Relaxed structures from a DFT study of Ce on La's site in La2O3 (P-3m1)

They can include metastable forms and reference structures, such as a clean host or a free molecule. Learned potentials proposed many of the starting structures, and made any amorphous part.

A periodic cell (CeLa23O36, charge +1), relaxed in r2SCAN:
60
Lattice="7.8705 0 -6.1266 -3.9353 6.8161 -6.1266 3.9353 6.8161 6.1266" pbc="T T T"
O 3.936 9.088 -8.356
O 5.885 5.646 -8.295
O 1.925 5.719 -8.312
La 3.863 4.595 -7.662
La 5.86 7.932 -7.613
La 1.973 8 -7.611
O 3.929 6.852 -6.178
O 2.005 10.209 -6.174
O 5.872 10.195 -6.174
O 2.006 3.458 -6.142
O 7.865 6.751 -6.094
O -0.05 6.851 -6.09
O 7.849 0.289 -6.016
O 6.163 3.283 -6.013
La 3.951 2.28 -4.62
Ce 7.87 2.27 -4.624
La -1.981 5.691 -4.62
La 1.983 5.665 -4.621
La 5.977 5.683 -4.623
La -0.032 9.024 -4.626
La 3.937 9.085 -4.589
La 7.879 9.105 -4.623
La 5.864 12.555 -4.625
O -0.008 4.558 -4.002
O 3.997 4.564 -3.987
O 7.825 11.4 -3.989
O 5.962 1.201 -3.93
O 7.902 4.457 -3.931
O 1.969 7.936 -3.943
O -2.054 7.969 -3.932
O 5.919 7.957 -3.944
O 3.924 11.365 -3.945
O 0.001 2.275 -2.279
O 3.917 2.304 -2.167
O 1.994 5.63 -2.155
O 5.96 5.698 -2.183
O 9.877 5.683 -2.164
O -0.01 9.028 -2.182
O 7.902 9.133 -2.157
O 1.912 12.501 -2.154
O 3.937 9.089 -2.128
La 1.945 1.157 -1.524
La -0.005 4.516 -1.525
La 7.91 4.515 -1.486
La 4.019 4.58 -1.534
La 1.974 7.913 -1.502
La 5.933 7.973 -1.501
La 9.87 7.965 -1.526
La -0.01 11.268 -1.537
La 3.902 11.378 -1.504
O 3.961 6.758 -0.012
O 7.93 6.842 0.035
O 1.909 10.233 -0.019
O 1.738 3.249 0.11
La 1.965 5.662 1.508
La 5.889 5.678 1.506
La 3.936 9.089 1.467
O 3.927 4.484 2.14
O 1.961 7.936 2.125
O 5.919 7.956 2.126

A periodic cell (CeLa23O36, charge -1, atomic moments summing to 1.5 μB), relaxed in r2SCAN:
60
Lattice="7.8705 0 -6.1266 -3.9353 6.8161 -6.1266 3.9353 6.8161 6.1266" pbc="T T T"
O 1.961 5.679 -8.293
O 5.911 5.679 -8.29
O 3.997 9.064 -8.285
La 1.983 7.99 -7.671
La 3.936 4.553 -7.623
La 5.919 7.94 -7.622
O 5.884 3.413 -6.143
O -0.03 6.814 -6.108
O 3.931 6.82 -6.131
O 1.973 10.219 -6.134
O 5.918 10.212 -6.117
La 3.992 2.291 -4.584
Ce 7.84 2.301 -4.569
La 5.9 5.627 -4.584
La -1.975 5.685 -4.609
La 1.942 5.692 -4.629
La -0.02 9.092 -4.63
La 3.937 9.075 -4.628
La 7.872 9.078 -4.61
La 5.904 12.472 -4.632
O 5.94 1.063 -3.976
O 3.867 4.578 -3.969
O 7.938 4.568 -3.984
O 5.906 7.945 -3.962
O -1.995 7.957 -3.964
O 1.959 7.961 -3.965
O 3.933 11.349 -3.963
O -0.012 4.541 -3.948
O 7.877 11.353 -3.95
O 3.886 2.23 -2.158
O -0.005 2.273 -2.166
O 1.966 5.686 -2.165
O 5.898 5.746 -2.153
O 9.84 5.676 -2.172
O 0 9.086 -2.181
O 3.932 9.089 -2.179
O 7.871 9.095 -2.166
O 1.971 12.489 -2.181
La 1.946 1.125 -1.496
La 0.011 4.535 -1.487
La 3.961 4.515 -1.54
La 7.838 4.529 -1.548
La 9.838 7.943 -1.496
La 1.969 7.95 -1.515
La 5.907 7.975 -1.495
La -0.001 11.363 -1.517
La 3.936 11.362 -1.514
O 1.988 3.408 -0.006
O 0.03 6.823 -0.007
O 3.941 6.835 0.014
O 7.881 6.817 0.006
O 1.963 10.223 -0.006
O 5.882 10.24 -0.016
La 1.995 5.693 1.493
La 5.913 5.692 1.499
La 3.947 9.089 1.515
O 3.952 4.542 2.162
O 1.974 7.963 2.179
O 5.909 7.958 2.162
O 3.932 6.79 6.087

A periodic cell (CeLa23O36, charge -3, atomic moments summing to 2.5 μB), relaxed in r2SCAN:
60
Lattice="7.8705 0 -6.1266 -3.9353 6.8161 -6.1266 3.9353 6.8161 6.1266" pbc="T T T"
O 1.902 5.646 -8.288
O 5.974 5.642 -8.268
O 3.943 9.094 -8.232
La 3.939 4.605 -7.661
La 1.975 7.969 -7.691
La 5.896 7.96 -7.685
O 5.843 3.454 -6.145
O -0.022 6.799 -6.12
O 3.908 6.824 -6.118
O 5.914 10.209 -6.127
La 3.966 2.327 -4.587
La 5.873 5.641 -4.6
La -2.015 5.683 -4.589
La 1.909 5.716 -4.626
La 7.873 9.04 -4.63
La -0.037 9.143 -4.601
La 3.937 9.104 -4.647
La 5.955 12.514 -4.606
Ce 7.877 2.282 -4.465
O 5.84 1.11 -3.987
O 3.838 4.607 -3.96
O 7.874 4.626 -4.002
O -1.904 7.918 -3.986
O 1.971 7.975 -3.968
O 5.892 7.958 -3.972
O 7.873 11.265 -3.965
O 3.946 11.366 -3.966
O -0.011 4.542 -3.941
O -0.001 2.28 -2.204
O 1.974 5.69 -2.161
O 5.9 5.778 -2.162
O 0.071 9.062 -2.156
O 3.935 9.098 -2.189
O 7.871 9.103 -2.169
O 1.965 12.51 -2.162
O 3.866 2.244 -2.144
O 9.838 5.77 -2.145
La 7.874 4.542 -1.562
La 1.937 1.138 -1.463
La 0.032 4.524 -1.456
La 3.983 4.526 -1.531
La 1.988 7.934 -1.506
La 5.918 7.999 -1.51
La 9.846 7.998 -1.461
La -0.045 11.352 -1.535
La 3.905 11.37 -1.508
O 2.034 3.436 -0.021
O 5.929 3.445 0
O 0.04 6.821 -0.003
O 3.983 6.853 -0.002
O 7.857 6.868 0.007
O 1.974 10.191 -0.001
O 5.853 10.257 -0.01
O -0.01 13.591 -0.026
La 2.001 5.644 1.537
La 5.957 5.731 1.503
La 3.935 9.101 1.522
O 4.037 4.608 2.167
O 1.981 7.96 2.178
O 5.902 7.984 2.179

A periodic cell (CeLa23O36, charge -2, atomic moments summing to 2 μB), relaxed in r2SCAN:
60
Lattice="7.8705 0 -6.1266 -3.9353 6.8161 -6.1266 3.9353 6.8161 6.1266" pbc="T T T"
O 1.919 5.639 -8.276
O 5.978 5.653 -8.281
O 3.995 9.123 -8.287
La 3.958 4.585 -7.654
La 5.888 7.928 -7.656
La 2.007 7.957 -7.694
O 5.868 3.439 -6.149
O -0.017 6.81 -6.117
O 3.929 6.826 -6.148
O 5.919 10.197 -6.119
La 3.961 2.306 -4.597
La 5.912 5.601 -4.599
La -2.011 5.723 -4.579
La 1.927 5.696 -4.641
La 7.878 9.037 -4.618
La 0.014 9.106 -4.636
La 3.953 9.079 -4.643
La 5.958 12.477 -4.59
Ce 7.814 2.237 -4.536
O 5.842 1.084 -3.988
O -0.011 4.536 -3.95
O 3.857 4.587 -3.98
O 7.951 4.558 -3.986
O 5.907 7.928 -3.972
O -1.92 8.012 -3.984
O 1.975 7.96 -3.972
O 7.899 11.265 -3.961
O 3.945 11.351 -3.969
O 3.897 2.228 -2.159
O 1.977 5.692 -2.18
O 5.895 5.74 -2.17
O 9.848 5.678 -2.153
O 0.011 9.086 -2.171
O 3.939 9.073 -2.195
O 7.877 9.083 -2.154
O 1.981 12.492 -2.174
O 0.007 2.269 -2.138
La 1.966 1.124 -1.479
La 0.039 4.535 -1.477
La 3.967 4.512 -1.549
La 7.84 4.549 -1.535
La 1.972 7.949 -1.518
La 5.914 7.967 -1.506
La 9.847 7.955 -1.459
La 3.926 11.338 -1.505
La 0.009 11.359 -1.498
O 2.043 3.441 -0.051
O 5.923 3.422 -0.004
O 0.056 6.807 0.002
O 3.952 6.835 0.011
O 7.857 6.82 -0.013
O 1.981 10.186 -0.022
O 5.86 10.223 0.004
O 0.009 13.572 -0.018
La 2.001 5.685 1.51
La 5.932 5.689 1.503
La 3.944 9.088 1.531
O 3.965 4.553 2.177
O 1.989 7.954 2.202
O 5.908 7.952 2.178

A periodic cell (CeLa23O36, atomic moments summing to 0.9 μB), relaxed in r2SCAN:
60
Lattice="7.8705 0 -6.1266 -3.9353 6.8161 -6.1266 3.9353 6.8161 6.1266" pbc="T T T"
O 1.96 5.685 -8.302
O 5.905 5.672 -8.296
O 3.937 9.089 -8.302
La 3.925 4.557 -7.645
La 5.895 7.946 -7.629
La 1.972 7.96 -7.632
O 7.866 0.054 -6.122
O 1.973 3.424 -6.136
O 5.951 3.389 -6.125
O -0.023 6.825 -6.115
O 3.931 6.811 -6.141
O 5.909 10.221 -6.137
La 3.946 2.269 -4.62
Ce 7.866 2.272 -4.594
La -1.97 5.692 -4.619
La 1.971 5.675 -4.619
La 5.921 5.667 -4.614
La -0.014 9.075 -4.62
La 3.935 9.084 -4.607
La 7.875 9.09 -4.621
La 5.9 12.511 -4.623
O -0.004 4.549 -3.967
O 3.946 4.543 -3.965
O 1.966 7.949 -3.957
O 5.907 7.946 -3.959
O 3.935 11.363 -3.961
O 7.866 11.37 -3.971
O 5.915 1.145 -3.948
O 7.883 4.526 -3.943
O -1.985 7.958 -3.947
O 0.001 2.274 -2.197
O 3.928 2.273 -2.166
O 1.978 5.668 -2.165
O 5.913 5.682 -2.169
O 9.85 5.684 -2.166
O 0 9.078 -2.17
O 3.937 9.089 -2.163
O 7.879 9.101 -2.167
O 1.952 12.501 -2.168
La 1.956 1.145 -1.509
La 0.002 4.533 -1.507
La 3.955 4.544 -1.513
La 7.881 4.537 -1.502
La 1.97 7.942 -1.508
La 5.911 7.955 -1.509
La 9.851 7.959 -1.51
La -0.002 11.341 -1.515
La 3.929 11.369 -1.516
O 1.928 3.379 0
O 5.905 3.41 -0.012
O 0.008 6.79 0.013
O 3.948 6.808 -0.005
O 7.888 6.83 0.009
O 1.957 10.222 -0.011
La 1.962 5.673 1.508
La 5.898 5.682 1.505
La 3.937 9.091 1.5
O 3.931 4.53 2.16
O 1.97 7.946 2.16
O 5.91 7.956 2.161

A periodic cell (CeLa23O36, charge +1), relaxed in r2SCAN:
60
Lattice="7.8705 0 -6.1266 -3.9353 6.8161 -6.1266 3.9353 6.8161 6.1266" pbc="T T T"
O 3.959 9.069 -8.356
O 5.925 5.645 -8.295
O 1.96 5.701 -8.31
La 3.904 4.585 -7.67
La 5.895 7.922 -7.614
La 1.993 7.978 -7.607
O 3.959 6.825 -6.169
O 2.004 10.183 -6.161
O 5.9 10.183 -6.154
O 2.049 3.443 -6.126
O -0.002 6.855 -6.103
O 7.876 0.284 -6.007
O 6.173 3.277 -5.995
Ce 7.877 2.24 -4.601
La 3.98 2.27 -4.624
La -1.937 5.68 -4.612
La 2.023 5.659 -4.622
La 6.008 5.66 -4.608
La 0.019 9.033 -4.613
La 3.977 9.075 -4.577
La 7.919 9.091 -4.613
La 5.891 12.532 -4.617
O 4.025 4.55 -3.995
O 0.03 4.553 -4.004
O 7.866 11.391 -4
O 6.004 1.187 -3.935
O 7.945 4.42 -3.938
O 2.008 7.935 -3.939
O 5.958 7.942 -3.946
O -2.034 7.981 -3.95
O 3.946 11.356 -3.943
O 0.033 2.273 -2.263
O 3.959 2.278 -2.189
O 2.029 5.639 -2.175
O 5.996 5.676 -2.175
O 0.021 9.02 -2.163
O 7.939 9.122 -2.152
O 9.903 5.674 -2.144
O 3.981 9.079 -2.12
O 1.946 12.499 -2.137
La 1.985 1.163 -1.518
La 0.054 4.514 -1.521
La 4.023 4.547 -1.534
La 7.935 4.504 -1.485
La 2.011 7.906 -1.5
La 5.972 7.951 -1.506
La 9.906 7.955 -1.53
La 0.029 11.264 -1.53
La 3.934 11.368 -1.501
O 1.887 3.32 0.031
O 0.044 6.739 0.029
O 3.984 6.749 -0.004
O 7.945 6.819 0.042
O 1.958 10.23 -0.012
La 2.012 5.647 1.514
La 5.913 5.677 1.52
La 3.974 9.084 1.479
O 1.999 7.925 2.129
O 5.949 7.948 2.134
O 3.968 4.482 2.167

A periodic cell (CeLa47O72, charge +1), relaxed in r2SCAN:
120
Lattice="-11.8058 -6.8161 0 0 -13.6322 0 -7.8705 0 12.2532" pbc="T T T"
O -11.804 -13.688 0.044
O -3.892 -13.611 0.043
O -7.913 -6.796 0.043
O -11.809 -20.195 0.117
O -10.055 -17.172 0.117
O -1.745 -10.353 0.118
Ce -11.806 -18.181 1.517
La -9.86 -14.78 1.518
La -5.907 -14.772 1.51
La -11.803 -11.36 1.51
La -7.87 -11.363 1.525
La -3.917 -11.379 1.517
La -5.899 -7.96 1.511
La -1.939 -7.968 1.515
La -9.833 -7.933 1.518
La -7.893 -4.566 1.515
La -3.935 -4.549 1.51
La -1.972 -1.111 1.514
O -7.889 -15.919 2.136
O -11.806 -9.069 2.135
O -3.915 -9.104 2.136
O -11.801 -16.008 2.188
O -9.838 -12.511 2.171
O -5.894 -12.494 2.171
O -1.884 -12.448 2.186
O -7.879 -9.087 2.171
O -5.912 -5.681 2.159
O -1.964 -5.694 2.158
O -9.925 -5.638 2.187
O -3.928 -2.27 2.159
O -11.806 -18.181 3.907
O -13.755 -14.776 3.941
O -9.851 -14.778 3.948
O -5.914 -14.779 3.948
O -3.924 -11.373 3.947
O -11.807 -11.349 3.948
O -5.889 -7.962 3.949
O -13.78 -7.939 3.94
O -9.836 -7.942 3.947
O -7.883 -4.561 3.941
O -3.935 -4.548 3.947
O -7.871 -11.363 3.981
La -13.757 -19.307 4.636
La -11.805 -15.927 4.639
La -7.878 -15.919 4.609
La -13.774 -12.5 4.611
La -9.848 -12.505 4.618
La -5.894 -12.506 4.618
La -11.812 -9.078 4.608
La -7.869 -9.08 4.618
La -3.92 -9.094 4.608
La -9.855 -5.674 4.637
La -5.903 -5.683 4.612
La -3.935 -2.277 4.611
O -13.746 -17.049 6.114
O -7.876 -13.669 6.136
O -15.72 -13.636 6.121
O -11.812 -13.636 6.126
O -13.783 -10.21 6.121
O -9.863 -10.206 6.136
O -5.871 -10.218 6.136
O -15.738 -6.826 6.127
O -11.816 -6.796 6.114
O -7.866 -6.813 6.126
O -9.854 -3.434 6.114
O -5.912 -3.428 6.12
La -15.749 -18.168 7.65
La -13.744 -14.752 7.639
La -9.822 -14.77 7.649
La -15.74 -11.364 7.643
La -7.869 -11.364 7.613
La -11.801 -11.343 7.644
La -9.843 -7.97 7.649
La -5.886 -7.97 7.642
La -13.807 -7.944 7.641
La -7.864 -4.583 7.64
La -5.922 -1.146 7.645
La -11.806 -4.55 7.664
O -15.702 -15.893 8.31
O -11.784 -15.905 8.315
O -13.759 -12.48 8.312
O -9.848 -12.502 8.279
O -5.894 -12.508 8.281
O -15.766 -9.091 8.313
O -11.838 -9.066 8.311
O -7.865 -9.081 8.279
O -13.788 -5.67 8.316
O -9.843 -5.704 8.316
O -5.89 -5.706 8.312
O -7.875 -2.318 8.31
O -7.87 -11.363 10.005
O -15.769 -18.147 10.124
O -17.687 -14.812 10.121
O -9.796 -14.764 10.123
O -13.739 -14.749 10.1
O -15.74 -11.364 10.096
O -11.78 -11.325 10.123
O -17.755 -7.953 10.124
O -9.851 -7.996 10.123
O -13.811 -7.938 10.101
O -7.866 -4.589 10.101
O -11.806 -4.549 10.103
La -17.734 -19.303 10.745
La -15.674 -15.872 10.739
La -9.815 -12.483 10.742
La -11.87 -9.051 10.738
La -7.866 -9.119 10.743
La -7.873 -2.352 10.738
La -11.776 -15.908 10.758
La -17.687 -12.527 10.757
La -13.758 -12.47 10.756
La -15.775 -9.095 10.757
La -13.789 -5.659 10.76
La -9.852 -5.71 10.76
O -13.773 -17.031 12.241
O -15.731 -13.637 12.25
O -11.816 -6.826 12.241
O -9.828 -3.419 12.24
O -17.713 -10.236 12.251
O -13.776 -10.219 12.25

A periodic cell (CeLa47O72, charge -1, atomic moments summing to 1.5 μB), relaxed in r2SCAN:
120
Lattice="-11.8058 -6.8161 0 0 -13.6322 0 -7.8705 0 12.2532" pbc="T T T"
O -7.86 -13.632 0
O -7.881 -6.812 0.001
O -1.969 -3.424 0
La -9.814 -14.766 1.512
La -5.893 -14.766 1.51
La -11.803 -11.376 1.511
La -7.861 -11.357 1.51
La -3.892 -11.337 1.545
La -1.963 -8.007 1.546
La -9.852 -7.944 1.509
La -5.926 -7.938 1.51
La -3.935 -4.561 1.51
La -7.889 -4.542 1.511
La -1.968 -1.17 1.513
Ce -11.869 -18.157 1.575
O -11.735 -15.882 2.159
O -7.856 -15.909 2.177
O -1.955 -12.572 2.15
O -9.832 -12.493 2.174
O -5.902 -12.498 2.159
O -11.801 -9.103 2.175
O -7.882 -9.089 2.172
O -4.003 -9.051 2.157
O -9.853 -5.675 2.151
O -5.909 -5.671 2.173
O -1.965 -5.686 2.161
O -3.941 -2.287 2.175
O -11.748 -18.217 3.97
O -9.835 -14.771 3.978
O -5.904 -14.78 3.961
O -13.767 -14.7 3.981
O -11.798 -11.356 3.962
O -7.879 -11.358 3.96
O -3.998 -11.4 3.98
O -13.775 -7.956 3.976
O -9.835 -7.964 3.959
O -5.902 -7.953 3.975
O -7.865 -4.548 3.961
O -3.939 -4.541 3.961
La -13.775 -19.275 4.596
La -11.838 -15.93 4.592
La -7.877 -15.913 4.625
La -13.771 -12.475 4.624
La -9.842 -12.504 4.624
La -5.926 -12.51 4.621
La -11.805 -9.083 4.626
La -7.862 -9.092 4.624
La -3.897 -9.112 4.589
La -9.819 -5.697 4.617
La -5.895 -5.686 4.623
La -3.935 -2.267 4.625
O -13.771 -17.047 6.132
O -15.737 -13.618 6.148
O -7.877 -13.638 6.135
O -13.77 -10.22 6.135
O -9.835 -10.226 6.144
O -5.918 -10.233 6.147
O -11.79 -6.828 6.148
O -7.865 -6.824 6.136
O -9.823 -3.424 6.149
O -5.905 -3.413 6.135
O -11.802 -13.617 6.152
O -3.955 -0.012 6.152
La -15.749 -18.185 7.633
La -13.774 -14.765 7.631
La -9.843 -14.775 7.629
La -15.741 -11.367 7.644
La -5.898 -7.958 7.628
La -13.772 -7.95 7.631
La -11.799 -4.551 7.632
La -7.874 -4.546 7.645
La -5.9 -1.136 7.646
La -11.799 -11.364 7.652
La -7.872 -11.36 7.65
La -9.837 -7.96 7.652
O -15.739 -15.91 8.29
O -11.809 -15.909 8.291
O -13.769 -12.494 8.307
O -9.835 -12.503 8.308
O -5.91 -12.499 8.31
O -15.739 -9.094 8.298
O -11.807 -9.091 8.31
O -7.867 -9.09 8.31
O -13.772 -5.681 8.292
O -9.835 -5.69 8.309
O -5.904 -5.683 8.299
O -7.869 -2.274 8.3
O -15.742 -18.182 10.079
O -17.702 -14.769 10.078
O -13.771 -14.768 10.079
O -9.842 -14.78 10.078
O -15.739 -11.365 10.086
O -11.803 -11.365 10.098
O -7.871 -11.362 10.095
O -17.704 -7.953 10.086
O -9.835 -7.958 10.099
O -13.777 -7.95 10.081
O -11.802 -4.549 10.08
O -7.872 -4.548 10.088
La -15.738 -15.91 10.737
La -11.809 -15.908 10.738
La -17.71 -12.499 10.744
La -15.739 -9.093 10.744
La -13.772 -5.679 10.738
La -7.867 -2.271 10.745
La -17.719 -19.308 10.772
La -13.767 -12.498 10.761
La -9.831 -12.508 10.761
La -11.808 -9.09 10.758
La -7.861 -9.094 10.766
La -9.839 -5.691 10.763
O -17.677 -17.022 12.233
O -13.774 -17.043 12.241
O -11.802 -13.658 12.24
O -19.654 -13.627 12.242
O -17.707 -10.228 12.246
O -13.79 -10.214 12.236
O -9.839 -10.23 12.248
O -11.824 -6.808 12.239
O -7.871 -0.037 12.224

A periodic cell (CeLa47O72, charge -3, atomic moments summing to 2.5 μB), relaxed in r2SCAN:
120
Lattice="-11.8058 -6.8161 0 0 -13.6322 0 -7.8705 0 12.2532" pbc="T T T"
La -9.808 -14.816 1.539
La -5.859 -14.741 1.512
La -11.807 -11.409 1.509
La -7.87 -11.359 1.509
La -3.9 -11.31 1.542
La -1.995 -7.997 1.54
La -9.891 -7.949 1.542
La -5.946 -7.923 1.512
La -7.906 -4.5 1.54
La -3.939 -4.546 1.51
La -1.922 -1.132 1.542
Ce -11.805 -18.171 1.65
O -11.805 -15.84 2.121
O -2.023 -12.528 2.142
O -9.785 -5.714 2.143
O -7.784 -15.858 2.171
O -9.827 -12.501 2.165
O -5.905 -12.482 2.164
O -11.811 -9.184 2.167
O -7.881 -9.096 2.167
O -4.021 -9.035 2.173
O -5.903 -5.668 2.169
O -1.981 -5.683 2.168
O -3.927 -2.282 2.171
O -11.804 -18.183 4.038
O -5.912 -14.769 3.982
O -13.773 -14.693 3.992
O -9.835 -14.694 3.989
O -11.805 -11.353 3.977
O -7.872 -11.359 3.962
O -4.004 -11.385 3.995
O -13.835 -7.994 3.994
O -9.784 -7.997 3.992
O -5.896 -7.955 3.982
O -7.803 -4.573 3.995
O -3.936 -4.544 3.966
La -13.768 -19.305 4.572
La -11.803 -15.919 4.566
La -7.92 -15.931 4.602
La -13.769 -12.469 4.631
La -9.843 -12.471 4.629
La -5.924 -12.513 4.629
La -7.848 -9.094 4.63
La -3.886 -9.111 4.602
La -11.809 -9.036 4.605
La -9.842 -5.674 4.574
La -5.884 -5.699 4.631
La -3.963 -2.278 4.632
O -13.792 -17.027 6.16
O -15.731 -13.615 6.164
O -11.801 -13.59 6.177
O -7.878 -13.618 6.163
O -13.788 -10.226 6.163
O -9.828 -10.226 6.166
O -5.916 -10.232 6.171
O -11.81 -6.84 6.17
O -7.841 -6.841 6.17
O -9.82 -3.399 6.161
O -5.893 -3.419 6.168
O -3.973 -0.014 6.171
La -15.749 -18.178 7.637
La -13.772 -14.765 7.628
La -9.843 -14.757 7.638
La -9.832 -7.955 7.641
La -13.773 -7.95 7.629
La -11.806 -4.545 7.614
La -7.87 -4.544 7.63
La -15.744 -11.359 7.656
La -11.8 -11.362 7.653
La -7.87 -11.358 7.661
La -5.912 -7.962 7.654
La -5.907 -1.131 7.651
O -15.742 -15.903 8.303
O -11.806 -15.903 8.291
O -13.775 -12.492 8.313
O -9.839 -12.494 8.329
O -5.906 -12.498 8.326
O -15.745 -9.087 8.311
O -11.806 -9.089 8.306
O -7.872 -9.091 8.331
O -13.777 -5.678 8.29
O -9.836 -5.681 8.29
O -5.903 -5.686 8.311
O -7.874 -2.27 8.303
O -15.739 -18.178 10.082
O -17.711 -14.769 10.097
O -13.768 -14.765 10.072
O -9.842 -14.766 10.085
O -15.744 -11.361 10.09
O -11.809 -11.362 10.095
O -7.871 -11.357 10.067
O -17.71 -7.951 10.094
O -13.78 -7.945 10.071
O -9.839 -7.947 10.088
O -11.805 -4.545 10.061
O -7.873 -4.545 10.071
La -15.74 -15.908 10.75
La -11.804 -15.904 10.743
La -11.807 -9.087 10.75
La -13.775 -5.675 10.743
La -9.838 -5.682 10.743
La -7.874 -2.269 10.748
La -17.726 -19.301 10.793
La -17.719 -12.504 10.756
La -13.768 -12.496 10.758
La -9.823 -12.487 10.794
La -15.745 -9.081 10.756
La -7.875 -9.109 10.802
O -17.632 -17.012 12.219
O -13.741 -17.029 12.223
O -15.715 -13.622 12.234
O -11.811 -13.642 12.228
O -17.716 -10.251 12.234
O -13.803 -10.204 12.23
O -9.915 -10.186 12.218
O -15.736 -6.82 12.226
O -11.834 -6.796 12.23
O -7.873 -6.797 12.222
O -9.844 -3.434 12.226
O -7.875 -0.05 12.212

A periodic cell (CeLa47O72, charge -2, atomic moments summing to 2 μB), relaxed in r2SCAN:
120
Lattice="-11.8058 -6.8161 0 0 -13.6322 0 -7.8705 0 12.2532" pbc="T T T"
La -9.813 -14.771 1.515
La -5.882 -14.758 1.513
La -11.806 -11.403 1.512
La -7.87 -11.351 1.51
La -3.915 -11.321 1.547
La -1.966 -8.022 1.548
La -9.896 -7.921 1.546
La -5.936 -7.932 1.513
La -3.926 -4.552 1.513
La -7.86 -4.527 1.517
La -1.926 -1.142 1.546
Ce -11.851 -18.204 1.604
O -11.739 -15.881 2.144
O -2.025 -12.533 2.146
O -9.784 -5.642 2.146
O -7.848 -15.896 2.182
O -9.827 -12.5 2.178
O -5.91 -12.494 2.163
O -11.802 -9.181 2.164
O -7.883 -9.088 2.162
O -4.01 -9.038 2.169
O -5.898 -5.671 2.182
O -1.973 -5.696 2.166
O -3.937 -2.284 2.165
O -11.755 -18.149 4
O -9.831 -14.763 3.979
O -5.916 -14.774 3.964
O -13.771 -14.696 3.987
O -11.799 -11.36 3.979
O -7.876 -11.367 3.961
O -3.996 -11.39 3.997
O -13.834 -7.992 3.996
O -9.776 -7.997 3.982
O -5.898 -7.948 3.983
O -7.864 -4.548 3.981
O -3.941 -4.547 3.965
La -13.744 -19.297 4.568
La -11.835 -15.907 4.594
La -7.882 -15.915 4.629
La -13.772 -12.468 4.629
La -9.843 -12.495 4.629
La -5.917 -12.511 4.626
La -7.845 -9.104 4.625
La -3.891 -9.112 4.6
La -11.806 -9.041 4.599
La -9.856 -5.713 4.594
La -5.902 -5.687 4.631
La -3.958 -2.278 4.627
O -13.77 -17.026 6.15
O -7.877 -13.635 6.149
O -5.91 -3.411 6.142
O -15.738 -13.613 6.16
O -11.795 -13.612 6.16
O -13.787 -10.227 6.159
O -9.821 -10.238 6.166
O -5.917 -10.238 6.156
O -11.794 -6.827 6.151
O -7.854 -6.832 6.159
O -9.82 -3.402 6.171
O -3.968 -0.016 6.172
La -15.744 -18.184 7.625
La -13.774 -14.768 7.638
La -9.838 -14.769 7.646
La -11.8 -11.358 7.645
La -13.777 -7.955 7.627
La -9.832 -7.96 7.646
La -5.904 -7.954 7.637
La -11.8 -4.542 7.626
La -7.879 -4.546 7.639
La -15.736 -11.364 7.651
La -7.872 -11.36 7.66
La -5.9 -1.132 7.656
O -15.744 -15.907 8.292
O -11.804 -15.9 8.302
O -13.767 -12.496 8.311
O -9.838 -12.499 8.324
O -5.905 -12.497 8.321
O -15.745 -9.092 8.311
O -11.805 -9.088 8.305
O -7.866 -9.091 8.323
O -13.77 -5.682 8.284
O -9.838 -5.688 8.304
O -5.904 -5.678 8.302
O -7.867 -2.272 8.312
O -15.736 -18.18 10.071
O -17.707 -14.767 10.079
O -13.773 -14.771 10.079
O -9.837 -14.774 10.095
O -15.737 -11.363 10.089
O -11.806 -11.358 10.094
O -7.868 -11.36 10.096
O -9.833 -7.954 10.094
O -17.704 -7.948 10.1
O -13.779 -7.949 10.073
O -7.876 -4.551 10.083
O -11.802 -4.543 10.073
La -15.746 -15.91 10.739
La -17.71 -12.496 10.744
La -13.768 -5.679 10.733
La -17.709 -19.3 10.778
La -11.803 -15.902 10.754
La -13.763 -12.5 10.759
La -9.833 -12.494 10.78
La -15.741 -9.087 10.76
La -11.807 -9.084 10.753
La -7.863 -9.098 10.781
La -9.843 -5.686 10.756
La -7.867 -2.274 10.757
O -17.653 -17.015 12.212
O -19.654 -13.636 12.236
O -15.73 -13.632 12.247
O -11.825 -13.646 12.222
O -17.709 -10.25 12.229
O -13.797 -10.207 12.239
O -9.871 -10.209 12.24
O -15.728 -6.796 12.236
O -11.826 -6.804 12.225
O -13.764 -3.406 12.241
O -9.841 -3.439 12.241
O -7.872 -0.034 12.238
